Crystal record: V4AuC2S (P-6m2)

The starting structure is a calculated one from the Open Quantum Materials Database.

How was it computed?
Structure relaxed by r2SCAN in our DFT code. Also run on that structure: the hybrid HSE06 (our DFT code). Relaxed separately: PBEsol (our DFT code).

Computing times, on virtual CPUs of a shared AMD EPYC server
Method | k-points | One run
r2SCAN (our DFT code) | 14×14×3 | 55 s on 1 CPU
r2SCAN (VASP) | 14×14×3 | not given
PBEsol (our DFT code) | 14×14×3 | 31 s on 1 CPU
r2SCAN+D3(BJ)-ATM (our DFT code) | 14×14×3 | 46 s on 1 CPU
r2SCAN-L (VASP) | 14×14×3 | not given
HSE06 (our DFT code) | 13×13×3 | 84 s on 6 CPUs
HISS (our DFT code) | 13×13×3 | 84 s on 6 CPUs
PBEsol+DMFT (w2dynamics) | 12×12×4 | not given
One run is the wall time to compute the 8-atom cell from scratch, at fixed geometry with those k-points, plus any analysis of its bands, orbitals and charges, which differs between methods. DMFT's k-points and times are for primitive cells, which can have fewer atoms, and one run covers its bands and all the iterations of its loop.

The formation energy's elemental references include diamond-cubic C and the S8 molecule. HSE06 tends to make a metal's bands too wide and its moments too large, so a GGA is often nearer to measurement. The density of states is a broadened average over interpolated bands, and can be 20% or more from the value at the Fermi level itself.

Where are the atoms?
data_V4AuC2S
_symmetry_space_group_name_H-M 'P-6m2'
_symmetry_Int_Tables_number 187
_cell_length_a 3.042
_cell_length_b 3.042
_cell_length_c 11.79
_cell_angle_alpha 90
_cell_angle_beta 90
_cell_angle_gamma 120
loop_
_atom_site_label
_atom_site_fract_x
_atom_site_fract_y
_atom_site_fract_z
C1 0.3333 0.6667 0.2678
S1 0 0 0.5
V1 0.6667 0.3333 0.3612
V2 0 0 0.1862
Au1 0.6667 0.3333 0

What does the calculation predict?
Formation energy (eV/atom): r2SCAN gives −0.677, PBEsol gives −0.661
Volume per atom (Å³): r2SCAN gives 11.81, PBEsol gives 11.51
Bulk modulus (GPa): PBEsol gives 216
Density of states at E_F (states/eV per atom): r2SCAN gives 0.67, HSE06 gives 0.48, PBEsol gives 0.68
Shear modulus (GPa): PBEsol gives 103
Debye temperature from elasticity (K): PBEsol gives 520

It has no band gap in r2SCAN, and the states at the Fermi level are mainly V d. It has none in HSE06 or HISS either. The machine-learned potential SevenNet-0 disagrees on the shear modulus, giving 60 GPa. Dynamical mean-field theory (PBEsol+DMFT in w2dynamics; U = 4.9 eV and J = 0.64 eV on V d; a static U of 3 eV on S p) describes the paramagnet at 600 K. Such results depend on U and J, and some true Mott insulators stay metals. The paramagnet is a Fermi liquid. It has a mass enhancement of 1.2 and no large unscreened d moment.

What is known of its stability?
At 0 K, PBEsol finds no imaginary vibration at the zone centre, though the machine-learned potential SevenNet-0 finds it unstable, with imaginary vibration in a supercell of 32 atoms (down to 41i cm⁻¹).